Relaxed structures: Ga2AlB2P5

A uniaxial stress strained Ga2AlB2P5 along [0001]. Positive strain is tensile. Indices refer to the conventional cell of the ordered crystal (R3m). The atoms and the rest of the lattice relaxed, so that the only stress is the imposed one.

Ga2AlB2P5 (R3m), relaxed in r2SCAN (VASP):
{"group": "R3m", "cell": {"a": 3.604, "c": 44.764}, "sites": [["Al", "3a", 0, 0, 0.206], ["B", "3a", 0, 0, 0.6059], ["B", "3a", 0, 0, 0.9967], ["Ga", "3a", 0, 0, 0.3942], ["Ga", "3a", 0, 0, 0.7999], ["P", "3a", 0, 0, 0.0406], ["P", "3a", 0, 0, 0.2589], ["P", "3a", 0, 0, 0.4462], ["P", "3a", 0, 0, 0.6496], ["P", "3a", 0, 0, 0.852]]}

Ga2AlB2P5 (R3m), relaxed in PBEsol (VASP):
{"group": "R3m", "cell": {"a": 3.586, "c": 44.753}, "sites": [["Al", "3a", 0, 0, 0.2063], ["B", "3a", 0, 0, 0.606], ["B", "3a", 0, 0, 0.9965], ["Ga", "3a", 0, 0, 0.3942], ["Ga", "3a", 0, 0, 0.7999], ["P", "3a", 0, 0, 0.0403], ["P", "3a", 0, 0, 0.2594], ["P", "3a", 0, 0, 0.446], ["P", "3a", 0, 0, 0.6497], ["P", "3a", 0, 0, 0.8518]]}

Ga2AlB2P5 (R3m), -2% uniaxial strain along [0001], relaxed in r2SCAN (VASP):
{"group": "R3m", "cell": {"a": 3.619, "c": 43.868}, "sites": [["Al", "3a", 0, 0, 0.7943], ["B", "3a", 0, 0, 0.0034], ["B", "3a", 0, 0, 0.3944], ["Ga", "3a", 0, 0, 0.2003], ["Ga", "3a", 0, 0, 0.6058], ["P", "3a", 0, 0, 0.1478], ["P", "3a", 0, 0, 0.3503], ["P", "3a", 0, 0, 0.5535], ["P", "3a", 0, 0, 0.7411], ["P", "3a", 0, 0, 0.9591]]}

Ga2AlB2P5 (R3m), -2% uniaxial strain along [0001], relaxed in PBEsol (VASP):
{"group": "R3m", "cell": {"a": 3.602, "c": 43.858}, "sites": [["Al", "3a", 0, 0, 0.2061], ["B", "3a", 0, 0, 0.6056], ["B", "3a", 0, 0, 0.9964], ["Ga", "3a", 0, 0, 0.3941], ["Ga", "3a", 0, 0, 0.7997], ["P", "3a", 0, 0, 0.0406], ["P", "3a", 0, 0, 0.2594], ["P", "3a", 0, 0, 0.4463], ["P", "3a", 0, 0, 0.6497], ["P", "3a", 0, 0, 0.8521]]}

Ga2AlB2P5 (R3m), -1% uniaxial strain along [0001], relaxed in r2SCAN (VASP):
{"group": "R3m", "cell": {"a": 3.611, "c": 44.316}, "sites": [["Al", "3a", 0, 0, 0.7942], ["B", "3a", 0, 0, 0.0033], ["B", "3a", 0, 0, 0.3943], ["Ga", "3a", 0, 0, 0.2002], ["Ga", "3a", 0, 0, 0.6058], ["P", "3a", 0, 0, 0.1479], ["P", "3a", 0, 0, 0.3504], ["P", "3a", 0, 0, 0.5536], ["P", "3a", 0, 0, 0.7411], ["P", "3a", 0, 0, 0.9593]]}

Ga2AlB2P5 (R3m), -1% uniaxial strain along [0001], relaxed in PBEsol (VASP):
{"group": "R3m", "cell": {"a": 3.594, "c": 44.305}, "sites": [["Al", "3a", 0, 0, 0.7938], ["B", "3a", 0, 0, 0.0036], ["B", "3a", 0, 0, 0.3942], ["Ga", "3a", 0, 0, 0.2002], ["Ga", "3a", 0, 0, 0.6059], ["P", "3a", 0, 0, 0.1481], ["P", "3a", 0, 0, 0.3503], ["P", "3a", 0, 0, 0.5538], ["P", "3a", 0, 0, 0.7406], ["P", "3a", 0, 0, 0.9596]]}

Ga2AlB2P5 (R3m), +1% uniaxial strain along [0001], relaxed in r2SCAN (VASP):
{"group": "R3m", "cell": {"a": 3.597, "c": 45.211}, "sites": [["Al", "3a", 0, 0, 0.7939], ["B", "3a", 0, 0, 0.0032], ["B", "3a", 0, 0, 0.3939], ["Ga", "3a", 0, 0, 0.2001], ["Ga", "3a", 0, 0, 0.6057], ["P", "3a", 0, 0, 0.1481], ["P", "3a", 0, 0, 0.3504], ["P", "3a", 0, 0, 0.5539], ["P", "3a", 0, 0, 0.741], ["P", "3a", 0, 0, 0.9596]]}

Ga2AlB2P5 (R3m), +1% uniaxial strain along [0001], relaxed in PBEsol (VASP):
{"group": "R3m", "cell": {"a": 3.579, "c": 45.2}, "sites": [["Al", "3a", 0, 0, 0.7936], ["B", "3a", 0, 0, 0.0034], ["B", "3a", 0, 0, 0.3938], ["Ga", "3a", 0, 0, 0.2001], ["Ga", "3a", 0, 0, 0.6058], ["P", "3a", 0, 0, 0.1483], ["P", "3a", 0, 0, 0.3504], ["P", "3a", 0, 0, 0.5542], ["P", "3a", 0, 0, 0.7406], ["P", "3a", 0, 0, 0.9599]]}

Ga2AlB2P5 (R3m), +2% uniaxial strain along [0001], relaxed in r2SCAN (VASP):
{"group": "R3m", "cell": {"a": 3.591, "c": 45.659}, "sites": [["Al", "3a", 0, 0, 0.7938], ["B", "3a", 0, 0, 0.0032], ["B", "3a", 0, 0, 0.3938], ["Ga", "3a", 0, 0, 0.2], ["Ga", "3a", 0, 0, 0.6058], ["P", "3a", 0, 0, 0.1482], ["P", "3a", 0, 0, 0.3505], ["P", "3a", 0, 0, 0.554], ["P", "3a", 0, 0, 0.741], ["P", "3a", 0, 0, 0.9598]]}

Ga2AlB2P5 (R3m), +2% uniaxial strain along [0001], relaxed in PBEsol (VASP):
{"group": "R3m", "cell": {"a": 3.572, "c": 45.648}, "sites": [["Al", "3a", 0, 0, 0.2065], ["B", "3a", 0, 0, 0.6063], ["B", "3a", 0, 0, 0.9966], ["Ga", "3a", 0, 0, 0.3942], ["Ga", "3a", 0, 0, 0.8], ["P", "3a", 0, 0, 0.0399], ["P", "3a", 0, 0, 0.2594], ["P", "3a", 0, 0, 0.4457], ["P", "3a", 0, 0, 0.6496], ["P", "3a", 0, 0, 0.8516]]}

Ga2AlB2P5 (R3m), +2% uniaxial strain along [0001], other dimensions held, relaxed in r2SCAN (VASP):
{"group": "R3m", "cell": {"a": 3.604, "c": 45.659}, "sites": [["Al", "3a", 0, 0, 0.7939], ["B", "3a", 0, 0, 0.0032], ["B", "3a", 0, 0, 0.3938], ["Ga", "3a", 0, 0, 0.2001], ["Ga", "3a", 0, 0, 0.6058], ["P", "3a", 0, 0, 0.1482], ["P", "3a", 0, 0, 0.3505], ["P", "3a", 0, 0, 0.554], ["P", "3a", 0, 0, 0.741], ["P", "3a", 0, 0, 0.9597]]}

Ga2AlB2P5 (R3m), +2% uniaxial strain along [0001], other dimensions held, relaxed in PBEsol (VASP):
{"group": "R3m", "cell": {"a": 3.586, "c": 45.648}, "sites": [["Al", "3a", 0, 0, 0.2064], ["B", "3a", 0, 0, 0.6063], ["B", "3a", 0, 0, 0.9966], ["Ga", "3a", 0, 0, 0.3942], ["Ga", "3a", 0, 0, 0.7999], ["P", "3a", 0, 0, 0.04], ["P", "3a", 0, 0, 0.2594], ["P", "3a", 0, 0, 0.4458], ["P", "3a", 0, 0, 0.6496], ["P", "3a", 0, 0, 0.8516]]}
